BaP2Cr2O8 (P1)

The starting structure is that of BaCo2P2O8 (P-3), with Co replaced by Cr.

Method
VASP relaxed the atoms and the lattice in PBE+U, with PBE PAW potentials (O, P, Cr_pv, Ba_sv_GW), a 520 eV cutoff, Gaussian smearing of 0.05 eV, U = 3.7 eV on Cr d and 5×5×3 k-points along the computed cell's own vectors. r2SCAN was run once at that geometry, with no U, from the same starting spins. Its potential for Cr has the 3p shell in the core. The spins are collinear and spin–orbit coupling is left out, so no moment has an orbital part. An atom's moment is the part within a sphere round it, so the atoms' moments needn't add up to the cell's. In a test, such moments on V to Ni lay typically 0.2 to 0.4 μB from measured ordered moments. In a test, a search of spin orders like the one below ended with antiparallel spins for three in four known antiferromagnets, and with parallel ones for seven in eight ferromagnets.

Computing times, on virtual CPUs of a shared Intel Xeon server
Method | k-points | Work | Runs | Total CPU time
PBE+U (VASP) | 5×5×3 | 1 cell of 13 atoms, relaxed | 27 | 5.3 h
r2SCAN (VASP) | 5×5×3 | 1 cell of 13 atoms, fixed geometry | 1 | 27 min
A total includes any relaxation, mostly from another method's geometry, and further runs for band edges, spin states, other properties or references, whose cells and meshes can differ.

The PBE+U formation energy is against the pure elements, each relaxed by the same method but with no U on Cr. It includes the fitted corrections of Wang et al. (2021) that the Materials Project uses: −0.687 eV for each O and −1.999 eV for each Cr. In a test on known compounds, such values lay typically 0.05 eV per atom from measured enthalpies, and over 0.18 in one case of ten. It doesn't show whether the crystal is stable against other compounds.

Structure
The crystal is triclinic (P1). Its 13-atom cell in JSON:
{"lattice_angstrom": [[5.2253, -0.0043, 0.1158], [-2.6164, 4.578, 0.0262], [0.1874, 0.1571, 8.3511]], "species": ["O", "O", "O", "O", "O", "O", "O", "O", "P", "P", "Cr", "Cr", "Ba"], "fractional": [[0.5686, 0.9959, 0.2255], [0.0176, 0.6465, 0.2392], [0.3867, 0.4705, 0.1538], [0.4739, 0.0496, 0.8431], [0.0147, 0.3921, 0.7718], [0.6703, 0.5959, 0.7555], [0.3492, 0.5705, 0.435], [0.622, 0.1934, 0.5617], [0.3194, 0.6751, 0.2619], [0.6983, 0.3231, 0.7342], [0.3725, 0.7534, 0.6536], [0.5463, 0.3278, 0.3454], [0.9531, 0.9796, 0.9988]]}

Spin moments in μB, in the same order of atoms:
PBE+U: 0.00 0.02 −0.01 −0.01 0.00 0.02 −0.02 −0.01 0.01 0.01 3.75 3.76 0.00
r2SCAN: 0.00 0.03 −0.01 −0.01 0.00 0.03 −0.01 −0.01 0.01 0.01 3.72 3.73 0.00

Results
Net spin moment of the 13-atom cell: PBE+U gives 8.00 μB, r2SCAN gives 8.00 μB
Formation energy: PBE+U gives −2.771 eV/atom
Volume: PBE+U gives 15.35 Å³ per atom

In PBE+U the state given has parallel spins, and a gap at the computed k-points. Its spins started with sizes of 4 μB on Cr. The crystal was first relaxed from a start with parallel spins, and two other patterns of signs were then tried at that geometry. The first state was taken further. The nearest other had antiparallel spins that cancel, and lay within 1 meV per atom of Cr of it, above or below. So small a difference leaves the true order open. While the symmetry was kept, the lowest of these states had partly filled d levels and no gap. So it was relaxed again with no symmetry, which lets the d orbitals fill otherwise. That lowered it by 164 meV per atom, and gave the structure and values here. The orders weren't compared again. Any distortions of under 0.02 Å were then averaged out. The crystal started in the space group P-3 and ended in P1. That change may belong to this one state at 0 K, and need not be seen in a sample.